Relaxed structures: CdHgZn2S4

In CdHgZn2S4, one Zn atom in 8 (site 2 of 2) was replaced by Al, Mn or Sb. All runs used one cell of 32 atoms, in which the atoms and the lattice relaxed.

CdHgZn2S4 (P3m1), relaxed in r2SCAN:
{"group": "P3m1", "cell": {"a": 3.966, "c": 13.207}, "sites": [["Cd", "1a", 0, 0, 0.2465], ["Hg", "1a", 0, 0, 0.7435], ["S", "1a", 0, 0, 0.055], ["S", "1a", 0, 0, 0.5522], ["S", "1b", "1/3", "2/3", 0.3232], ["S", "1b", "1/3", "2/3", 0.8254], ["Zn", "1b", "1/3", "2/3", 0.0012], ["Zn", "1b", "1/3", "2/3", 0.4991]]}

Al substituting for Zn (site 2 of 2) in CdHgZn2S4 (P3m1), 1 in 8, relaxed in r2SCAN:
{"group": "P3m1", "cell": {"a": 7.95, "c": 13.333}, "sites": [["Al", "1a", 0, 0, 0.5026], ["Cd", "1c", "2/3", "1/3", 0.7577], ["Cd", "3d", 0.1685, 0.3369, 0.7547], ["Hg", "1c", "2/3", "1/3", 0.2523], ["Hg", "3d", 0.1656, 0.3312, 0.253], ["S", "1a", 0, 0, 0.1713], ["S", "1a", 0, 0, 0.673], ["S", "1c", "2/3", "1/3", 0.4462], ["S", "1c", "2/3", "1/3", 0.9464], ["S", "3d", 0.0011, 0.5005, 0.1736], ["S", "3d", 0.162, 0.3239, 0.4506], ["S", "3d", 0.1666, 0.3331, 0.9437], ["S", "3d", 0.5009, 0.0018, 0.6777], ["Zn", "1a", 0, 0, 0.9973], ["Zn", "3d", 0.0004, 0.5002, 0.999], ["Zn", "3d", 0.5041, 0.0082, 0.504]]}

Mn substituting for Zn (site 2 of 2) in CdHgZn2S4 (P3m1), 1 in 8, spin-polarized, relaxed in r2SCAN:
{"group": "P3m1", "cell": {"a": 7.96, "c": 13.208}, "sites": [["Cd", "1c", "2/3", "1/3", 0.7522], ["Cd", "3d", 0.1671, 0.3342, 0.7545], ["Hg", "1c", "2/3", "1/3", 0.2596], ["Hg", "3d", 0.1681, 0.3361, 0.2542], ["Mn", "1a", 0, 0, 0.4988], ["S", "1a", 0, 0, 0.1758], ["S", "1a", 0, 0, 0.68], ["S", "1c", "2/3", "1/3", 0.4498], ["S", "1c", "2/3", "1/3", 0.9442], ["S", "3d", 0.0008, 0.5004, 0.6772], ["S", "3d", 0.1667, 0.3335, 0.9461], ["S", "3d", 0.1703, 0.3405, 0.4461], ["S", "3d", 0.5015, 0.0029, 0.1744], ["Zn", "1a", 0, 0, 0.9997], ["Zn", "3d", 0.0021, 0.501, 0.501], ["Zn", "3d", 0.5004, 0.0008, 0.9985]]}

Mn substituting for Zn (site 2 of 2) in CdHgZn2S4 (P3m1), 1 in 8, spin-polarized, relaxed in PBEsol:
{"group": "P3m1", "cell": {"a": 7.896, "c": 13.08}, "sites": [["Cd", "1c", "2/3", "1/3", 0.7526], ["Cd", "3d", 0.1666, 0.3331, 0.7542], ["Hg", "1c", "2/3", "1/3", 0.2583], ["Hg", "3d", 0.1678, 0.3355, 0.2549], ["Mn", "1a", 0, 0, 0.4979], ["S", "1a", 0, 0, 0.1763], ["S", "1a", 0, 0, 0.6775], ["S", "1c", "2/3", "1/3", 0.4492], ["S", "1c", "2/3", "1/3", 0.9446], ["S", "3d", 0.0007, 0.5003, 0.6777], ["S", "3d", 0.1666, 0.3332, 0.9459], ["S", "3d", 0.1689, 0.3379, 0.4468], ["S", "3d", 0.501, 0.002, 0.175], ["Zn", "1a", 0, 0, 0.9995], ["Zn", "3d", 0.0014, 0.5007, 0.5007], ["Zn", "3d", 0.5003, 0.0006, 0.9983]]}

Sb substituting for Zn (site 2 of 2) in CdHgZn2S4 (P3m1), 1 in 8, relaxed in r2SCAN:
{"group": "P3m1", "cell": {"a": 8.062, "c": 13.224}, "sites": [["Cd", "1c", "2/3", "1/3", 0.7559], ["Cd", "3d", 0.1632, 0.3264, 0.7553], ["Hg", "1c", "2/3", "1/3", 0.2625], ["Hg", "3d", 0.1688, 0.3376, 0.2479], ["S", "1a", 0, 0, 0.1747], ["S", "1a", 0, 0, 0.6765], ["S", "1c", "2/3", "1/3", 0.4546], ["S", "1c", "2/3", "1/3", 0.9475], ["S", "3d", 0.0004, 0.5002, 0.684], ["S", "3d", 0.1669, 0.3339, 0.9478], ["S", "3d", 0.1892, 0.3783, 0.4438], ["S", "3d", 0.5033, 0.0067, 0.1756], ["Sb", "1a", 0, 0, 0.4569], ["Zn", "1a", 0, 0, 0.9984], ["Zn", "3d", 0.5003, 0.0005, 0.9986], ["Zn", "3d", 0.5012, 0.0024, 0.51]]}

Sb substituting for Zn (site 2 of 2) in CdHgZn2S4 (P3m1), 1 in 8, relaxed in PBEsol:
{"group": "P3m1", "cell": {"a": 8.003, "c": 13.089}, "sites": [["Cd", "1c", "2/3", "1/3", 0.7565], ["Cd", "3d", 0.1626, 0.3253, 0.7548], ["Hg", "1c", "2/3", "1/3", 0.2603], ["Hg", "3d", 0.1689, 0.3377, 0.2489], ["S", "1a", 0, 0, 0.1767], ["S", "1a", 0, 0, 0.6736], ["S", "1c", "2/3", "1/3", 0.4535], ["S", "1c", "2/3", "1/3", 0.9481], ["S", "3d", 0.0002, 0.5001, 0.6848], ["S", "3d", 0.1666, 0.3333, 0.9476], ["S", "3d", 0.19, 0.3799, 0.4439], ["S", "3d", 0.5027, 0.0055, 0.176], ["Sb", "1a", 0, 0, 0.456], ["Zn", "1a", 0, 0, 0.9988], ["Zn", "3d", 0.5001, 0.0001, 0.998], ["Zn", "3d", 0.5023, 0.0045, 0.5101]]}
